Relaxed structures: CuAlSeTe

Films of CuAlSeTe with (010) faces were cut to different thicknesses. Each has the bulk's composition, and bare surfaces. Indices refer to the conventional cell of the ordered crystal (Cc). On the tetragonal axes of the simpler crystal in which Al and Cu aren't told apart, (010) is of the type {110}. The in-plane lattice was held at the bulk's, and all atoms relaxed.

CuAlSeTe (Cc), relaxed in HSE06:
{"group": "Cc", "cell": {"a": 8.276, "b": 8.277, "c": 7.037, "beta": 125.04}, "sites": [["Al", "4a", 0.4764, 0.1135, 0.0006], ["Cu", "4a", 0.0005, 0.1374, 0.9997], ["Se", "4a", 0.3637, 0.1218, 0.2505], ["Te", "4a", 0.3624, 0.3763, 0.75]]}

The (010) surface of CuAlSeTe (Cc), 4.1 Å film, relaxed in HSE06:
8
Lattice="7.1519 0.0405 0 -2.2871 6.6553 0 0 0 15.2533" pbc="T T F"
Te 3.885 2.274 5.995
Se -0.973 5.881 6.822
Al 5.574 3.674 7.28
Cu 3.831 0.23 7.462
Cu 2.687 3.558 7.791
Al 6.718 0.346 7.973
Se 0.17 2.553 8.431
Te 2.741 5.602 9.259

The (010) surface of CuAlSeTe (Cc), 4.1 Å film, relaxed in PBEsol:
8
Lattice="7.0887 0 0 -2.3043 6.6139 0 0 0 15.2533" pbc="T T F"
Te 3.853 2.15 6.015
Se -0.971 5.906 6.85
Al 5.414 3.692 7.385
Cu 3.845 0.144 7.472
Cu 2.693 3.451 7.781
Al 6.566 0.385 7.869
Se 0.181 2.599 8.403
Te 2.701 5.457 9.238

The (010) surface of CuAlSeTe (Cc), 4.1 Å film, relaxed in r2SCAN:
8
Lattice="7.1289 0.013 0 -2.3052 6.6481 0 0 0 15.2533" pbc="T T F"
Te 3.855 2.188 5.973
Se -1.038 5.9 6.832
Al 5.453 3.69 7.344
Cu 3.961 0.203 7.466
Cu 2.809 3.527 7.788
Al 6.606 0.366 7.909
Se 0.114 2.576 8.421
Te 2.702 5.512 9.28

The (010) surface of CuAlSeTe (Cc), 8.2 Å film, relaxed in HSE06:
16
Lattice="7.1519 0.0405 0 -2.2871 6.6553 0 0 0 19.3336" pbc="T T F"
Te 3.707 2.611 6.156
Se -1.092 5.819 6.582
Cu 3.267 0.306 7.052
Al 5.724 3.596 7.274
Al 0.163 0.117 8.515
Cu 2.849 3.237 8.521
Se 0.268 2.536 8.618
Te 2.595 5.855 8.654
Se 3.843 2.556 10.715
Te -0.981 5.835 10.679
Al 3.739 0.137 10.818
Cu -0.727 3.217 10.812
Al 2.148 3.576 12.059
Cu 6.843 0.326 12.282
Se 2.483 5.84 12.752
Te 0.131 2.591 13.177

The (010) surface of CuAlSeTe (Cc), 8.2 Å film, relaxed in PBEsol:
16
Lattice="7.0887 0 0 -2.3043 6.6139 0 0 0 19.3336" pbc="T T F"
Te 3.619 2.506 6.235
Se -1.137 5.748 6.595
Cu 3.143 0.26 7.162
Al 5.543 3.554 7.513
Al 0.197 0.143 8.527
Se 0.353 2.561 8.631
Cu 2.938 3.225 8.584
Te 2.536 5.785 8.634
Se 3.897 2.561 10.703
Cu -0.606 3.225 10.749
Te -1.008 5.785 10.7
Al 3.741 0.143 10.807
Al 1.999 3.554 11.821
Cu 6.687 0.26 12.171
Se 2.407 5.748 12.739
Te 0.075 2.506 13.098

The (010) surface of CuAlSeTe (Cc), 8.2 Å film, relaxed in r2SCAN:
16
Lattice="7.1289 0.013 0 -2.3052 6.6481 0 0 0 19.3336" pbc="T T F"
Te 3.648 2.534 6.135
Se -1.139 5.796 6.603
Cu 3.203 0.273 7.083
Al 5.595 3.565 7.375
Al 0.159 0.14 8.526
Cu 3.047 3.253 8.509
Se 0.275 2.559 8.613
Te 2.546 5.832 8.632
Se 3.839 2.566 10.72
Te -1.018 5.825 10.702
Al 3.723 0.147 10.808
Cu -0.517 3.246 10.824
Al 2.031 3.559 11.959
Cu 6.768 0.279 12.251
Se 2.425 5.802 12.73
Te 0.083 2.528 13.198

The (010) surface of CuAlSeTe (Cc), 12.2 Å film, relaxed in HSE06:
24
Lattice="7.1519 0.0405 0 -2.2871 6.6553 0 0 0 23.4139" pbc="T T F"
Te 3.691 2.604 6.086
Se -1.112 5.863 6.639
Cu 3.267 0.342 7.099
Al 5.657 3.63 7.262
Cu 2.806 3.229 8.423
Se 0.245 2.582 8.529
Al 0.133 0.172 8.554
Te 2.596 5.843 8.679
Cu -1.085 3.316 10.466
Se 3.729 2.515 10.626
Te -1.026 5.901 10.744
Al 3.745 0.098 10.837
Al 2.601 3.425 12.576
Te 0.117 2.573 12.67
Se 2.585 5.843 12.788
Cu -2.229 6.643 12.948
Te 3.739 2.515 14.735
Al -1.01 3.5 14.86
Se -0.898 5.91 14.884
Cu 1.663 6.557 14.99
Al 6.801 0.302 16.152
Cu 2.124 3.67 16.315
Se 0.031 2.536 16.775
Te 2.548 5.932 17.328

The (010) surface of CuAlSeTe (Cc), 12.2 Å film, relaxed in PBEsol:
24
Lattice="7.0887 0 0 -2.3043 6.6139 0 0 0 23.4139" pbc="T T F"
Te 3.657 2.503 6.189
Se -1.143 5.798 6.739
Cu 3.138 0.342 7.284
Al 5.464 3.597 7.615
Cu 2.845 3.199 8.478
Al 0.161 0.208 8.628
Se 0.342 2.602 8.571
Te 2.538 5.764 8.688
Cu -1.098 3.307 10.357
Se 3.718 2.474 10.609
Al 3.713 0.05 10.848
Te -1.092 5.829 10.842
Te 0.061 2.522 12.572
Al 2.561 3.357 12.566
Se 2.566 5.781 12.804
Cu 0.055 0 13.057
Te 3.69 2.457 14.726
Al -0.991 3.515 14.786
Se -0.811 5.909 14.842
Cu 1.693 6.506 14.936
Al 6.616 0.29 15.799
Cu 1.986 3.649 16.13
Se 0.009 2.491 16.675
Te 2.505 5.81 17.225

The (010) surface of CuAlSeTe (Cc), 12.2 Å film, relaxed in r2SCAN:
24
Lattice="7.1289 0.013 0 -2.3052 6.6481 0 0 0 23.4139" pbc="T T F"
Te 3.673 2.533 6.111
Se -1.147 5.837 6.696
Cu 3.2 0.325 7.17
Al 5.543 3.608 7.447
Cu 2.947 3.237 8.439
Se 0.289 2.599 8.538
Al 0.136 0.201 8.586
Te 2.552 5.815 8.675
Cu -1.105 3.331 10.378
Se 3.719 2.487 10.633
Al 3.716 0.065 10.837
Te -1.086 5.882 10.799
Te 0.066 2.558 12.615
Al 2.563 3.389 12.577
Se 2.566 5.812 12.781
Cu 0.047 0.007 13.036
Te 3.704 2.491 14.739
Al -1.016 3.525 14.828
Se -0.863 5.923 14.875
Cu 1.794 6.561 14.975
Al 6.696 0.284 15.967
Cu 2.047 3.649 16.244
Se 0.005 2.513 16.718
Te 2.52 5.857 17.303

The (010) surface of CuAlSeTe (Cc), 16.3 Å film, relaxed in HSE06:
32
Lattice="7.1519 0.0405 0 -2.2871 6.6553 0 0 0 27.4942" pbc="T T F"
Te 3.67 2.629 6.083
Se -1.126 5.866 6.573
Cu 3.243 0.346 7.041
Al 5.658 3.639 7.233
Cu 2.807 3.25 8.437
Al 0.123 0.18 8.489
Se 0.235 2.589 8.519
Te 2.583 5.865 8.617
Cu -1.084 3.307 10.477
Se 3.719 2.542 10.652
Te -1.032 5.897 10.665
Al 3.724 0.119 10.768
Al 2.592 3.469 12.607
Te 0.133 2.561 12.691
Se 2.552 5.884 12.714
Cu -2.273 6.626 12.811
Cu 1.303 6.646 14.683
Te 3.709 2.581 14.803
Se -1.024 5.863 14.78
Al -0.983 3.448 14.887
Al 0.148 0.099 16.727
Se 0.143 2.522 16.842
Te 2.544 5.917 16.829
Cu 2.492 3.327 17.017
Te -0.993 5.845 18.877
Al 3.699 0.201 19.005
Se 3.811 2.61 18.975
Cu -0.769 3.23 19.058
Al 2.082 3.619 20.261
Cu 6.819 0.366 20.454
Se 2.45 5.886 20.921
Te 0.094 2.609 21.411

The (010) surface of CuAlSeTe (Cc), 16.3 Å film, relaxed in PBEsol:
32
Lattice="7.0887 0 0 -2.3043 6.6139 0 0 0 27.4942" pbc="T T F"
Te 3.629 2.517 6.257
Se -1.158 5.775 6.668
Cu 3.106 0.311 7.253
Al 5.47 3.608 7.641
Al 0.167 0.223 8.548
Se 0.354 2.612 8.595
Cu 2.87 3.243 8.56
Te 2.539 5.801 8.667
Cu -1.105 3.29 10.373
Se 3.705 2.509 10.711
Te -1.086 5.819 10.736
Al 3.697 0.075 10.821
Te 0.069 2.521 12.613
Al 2.54 3.429 12.662
Se 2.506 5.849 12.795
Cu 4.778 6.596 12.815
Se -1.038 5.849 14.699
Cu 1.234 6.596 14.679
Al -1.004 3.429 14.832
Te 3.614 2.521 14.882
Al 0.153 0.075 16.673
Se 0.161 2.509 16.783
Te 2.458 5.819 16.758
Cu 2.439 3.29 17.121
Te -1.006 5.801 18.827
Al 3.711 0.223 18.946
Se 3.899 2.612 18.899
Cu -0.675 3.243 18.934
Al 1.925 3.608 19.853
Cu 6.65 0.311 20.242
Se 2.386 5.775 20.826
Te 0.085 2.517 21.237

The (010) surface of CuAlSeTe (Cc), 16.3 Å film, relaxed in r2SCAN:
32
Lattice="7.1289 0.013 0 -2.3052 6.6481 0 0 0 27.4942" pbc="T T F"
Te 3.649 2.551 6.137
Se -1.156 5.829 6.627
Cu 3.179 0.314 7.128
Al 5.549 3.615 7.438
Al 0.136 0.209 8.514
Se 0.289 2.605 8.542
Cu 2.969 3.267 8.479
Te 2.549 5.842 8.637
Cu -1.113 3.315 10.385
Se 3.706 2.519 10.693
Te -1.077 5.871 10.703
Al 3.706 0.089 10.795
Te 0.08 2.55 12.644
Al 2.551 3.455 12.638
Se 2.519 5.873 12.752
Cu 4.824 6.647 12.814
Se -1.045 5.867 14.742
Cu 1.26 6.64 14.68
Te 3.645 2.556 14.85
Al -1.014 3.449 14.856
Al 0.142 0.083 16.699
Se 0.142 2.513 16.801
Te 2.488 5.878 16.791
Cu 2.452 3.322 17.109
Te -1.015 5.835 18.857
Al 3.701 0.215 18.98
Se 3.854 2.611 18.952
Cu -0.596 3.26 19.015
Al 1.984 3.609 20.057
Cu 6.743 0.321 20.366
Se 2.409 5.835 20.867
Te 0.085 2.544 21.357
